Relaxed structures: Cu2GaBSe4

In Cu2GaBSe4, every Se atom was replaced by S or Te. Each began in the structure of Cu2GaBSe4, and the atoms and the lattice relaxed within its symmetry.

Cu2GaBS4 (I-4), held on the lattice of Cu2GaBSe4, relaxed in PBEsol (Quantum ESPRESSO):
{"group": "I-4", "cell": {"a": 5.384, "c": 10.443}, "sites": [["B", "2b", 0, 0, 0.5], ["Cu", "2a", 0, 0, 0], ["Cu", "2c", 0, 0.5, 0.25], ["Ga", "2d", 0, 0.5, 0.75], ["S", "8g", 0.2156, 0.2193, 0.3886]]}
